Crystal record: ZrAgIn2 (P4/mmm)

The starting structure is a calculated one from the Alexandria database (agm003190029).

Structure relaxed by r2SCAN in our DFT code. Relaxed separately: PBEsol (our DFT code).

Computing times, on virtual CPUs of a shared AMD EPYC server
Method | k-points | One run
r2SCAN (our DFT code) | 9×9×9 | 29 s on 1 CPU
PBEsol (our DFT code) | 9×9×9 | 20 s on 1 CPU
TM (VASP) | 9×9×9 | not given
LAK (VASP) | 9×9×9 | not given
HSE06 (our DFT code) | 7×7×7 | 52 s on 2 CPUs
One run is the wall time to compute the 4-atom cell from scratch, at fixed geometry with those k-points, plus any analysis of its bands, orbitals and charges, which differs between methods.

The plasma energy is the unscreened one, from the bands' slopes on the Fermi surface, which was sampled on a fine grid of its own, and not on the k-mesh. It is not the plasmon's energy, which is shifted by transitions between bands. Among metals that have been measured, Drude fits to optical data mostly come within 10% of such values for simple and noble metals. They are up to about 40% lower for transition metals and their compounds, and lower still for strongly correlated ones. The mean over directions is a root mean square. The resistivity is only the part that phonons cause in a perfect, ordered crystal, by the Boltzmann equation with harmonic phonons and no thermal expansion. In tests, half of 74 compounds measured 1.1 to 2 times r2SCAN's value, or 1.2 to 2.1 times PBEsol's, in part from their defects. A quarter measured more, carbides often several times as much, and a few about a third less than was computed. The mean over directions is the inverse of the mean conductivity, and is near a polycrystal's value.

data_ZrAgIn2
_symmetry_space_group_name_H-M 'P4/mmm'
_symmetry_Int_Tables_number 123
_cell_length_a 4.435
_cell_length_b 4.435
_cell_length_c 4.223
_cell_angle_alpha 90
_cell_angle_beta 90
_cell_angle_gamma 90
loop_
_atom_site_label
_atom_site_fract_x
_atom_site_fract_y
_atom_site_fract_z
Zr1 0 0 0
Ag1 0.5 0.5 0
In1 0 0.5 0.5

At 0 K, r2SCAN finds no imaginary vibration in a supercell of 108 atoms.

Method | Formation energy (eV/atom) | Volume per atom (Å³) | Resistivity from phonons at 300 K (mean over directions), in μΩ cm | Drude plasma energy (mean over directions), in eV
r2SCAN | −0.319 | 20.77 | 14.8 | 4.56
PBEsol | −0.307 | 20.17 | 14.6 | 4.46

It has no band gap in r2SCAN, and the states at the Fermi level are mainly Zr d and In p. It has none in HSE06 either. LAK in the program VASP disagrees on the volume per atom, giving 22.25 Å³.